Computed properties of HfSn3S4Se4 (P3m1)

HfSn3S4Se4 was modelled from PtSSe (P3m1) by replacing 75% of the Pt by Zr in an ordered pattern, then replacing Zr by Sn, then replacing Pt by Hf.

Our DFT code relaxed the cell in r2SCAN+D3(BJ), with our DFT code's soft PAW datasets, plane waves to 500 eV, Gaussian smearing of 0.1 eV. A copy was also relaxed with the hybrid HSE06+D3(BJ) (our DFT code) and rVV10 (our DFT code).

Computing times, on virtual CPUs of a shared AMD EPYC server
Method | k-points | One run
r2SCAN+D3(BJ) (our DFT code) | 5×5×5 | 2.1 min on 1 CPU
rVV10 (our DFT code) | 5×5×5 | 75 s on 1 CPU
SCAN+rVV10 (VASP) | 5×5×5 | not given
r2SCAN (VASP) | 5×5×5 | not given
DD-r2SCANH (our DFT code) | 3×3×3 | 97 s on 2 CPUs
HSE06+D3(BJ) (our DFT code) | 5×5×5 | 66 s on 8 CPUs
One run is the wall time to compute the 12-atom cell from scratch, at fixed geometry with those k-points, plus any analysis of its bands, orbitals and charges, which differs between methods. One run of DD-r2SCANH (our DFT code) leaves out the run for its permittivity.

The formation energy's elemental references include the S8 molecule. HSE06+D3(BJ) (our DFT code): In tests on layered crystals, this functional made a layer's own lattice about 1% too small, and put the layers about 3% too close.

The crystal is trigonal (P3m1). Its primitive cell in extended XYZ format, in Å:
12
Lattice="0 0 -6.0992 -3.7415 -6.4804 0 -7.483 0 0" pbc="T T T"
S -9.354 -5.4 -1.404
S -5.612 -5.435 -1.442
S -7.513 -2.143 -1.442
S -3.711 -2.143 -1.442
Se -3.812 -4.279 -4.516
Se -7.412 -4.279 -4.516
Se -1.871 -1.08 -4.499
Se -5.612 -1.162 -4.516
Sn -11.204 -6.469 -6.035
Sn -7.504 -6.469 -6.035
Sn -9.354 -3.264 -6.035
Hf -5.612 -3.24 -0.219

Property | r2SCAN+D3(BJ) | HSE06+D3(BJ) | rVV10
Band gap (eV) | 0.72 | 1.15 | 0.29
Formation energy (eV/atom) | −0.769 | −0.774 | −0.624
Volume per atom (Å³) | 24.65 | 23.22 | 25.34
Harmonic-mean electron mass (m_e) | 0.452 | 0.412 | n/a
Highest TO phonon at Γ (cm⁻¹) | 328 | n/a | 310

At 0 K, r2SCAN+D3(BJ) finds no imaginary vibration at the zone centre.